Crystal record: GaAlBP3 (C2221)

This crystal was modelled from GaAlBAs3 (C2221; itself made from GaAs by substitution) by replacing As by P.

How was it computed?
Quantum ESPRESSO relaxed the cell in PBE, with GBRV 1.5 ultrasoft PBE pseudopotentials, cutoffs of 50 Ry for the orbitals and 400 Ry for the density, and Gaussian smearing of 0.02 eV. That geometry also served for the hybrid HSE06@PBE (GPAW). A copy was also relaxed with the machine-learned potential MACE-MPA-0.

Computing times, on virtual CPUs of a shared server
Method | k-points | One run
PBE (Quantum ESPRESSO) | 5×5×5 | 2.7 min on 6 CPUs
HSE06@PBE (GPAW) | 3×3×3 | not given
MACE-MPA-0 | n/a | under 1 s on 1 CPU
One run is the wall time to compute the 12-atom cell from scratch, at fixed geometry with those k-points, plus any analysis of its bands, orbitals and charges, which differs between methods.

The formation energy's elemental references include orthorhombic P. In PBE, the conduction edge lies off the points of symmetry and was only roughly located, which at times puts the electron mass 10% or more off.

What does the calculation predict?
Property | Method and value
Band gap (eV) | PBE gives 1.23, HSE06@PBE gives 1.90
Formation energy (eV/atom) | PBE gives −0.370, MACE-MPA-0 gives −0.311
Volume per atom (Å³) | PBE gives 17.30, MACE-MPA-0 gives 17.44
Bulk modulus (GPa) | MACE-MPA-0 gives 88
Harmonic-mean electron mass (m_e) | PBE gives 0.346
Harmonic-mean hole mass (m_e) | PBE gives 0.31

In PBE the gap is indirect; the valence edge is mainly P p.

What is known of its stability?
At 0 K, MACE-MPA-0 finds no imaginary vibration in a supercell of 24 atoms.

Where are the atoms?
data_GaAlBP3
_symmetry_space_group_name_H-M 'C2221'
_symmetry_Int_Tables_number 20
_cell_length_a 5.236
_cell_length_b 15.415
_cell_length_c 5.146
_cell_angle_alpha 90
_cell_angle_beta 90
_cell_angle_gamma 90
loop_
_atom_site_label
_atom_site_fract_x
_atom_site_fract_y
_atom_site_fract_z
B1 0 0.4255 0.25
Al1 0 0.7464 0.25
Ga1 0 0.083 0.25
P1 0.2201 0.3434 0.4562
P2 0.7051 0 0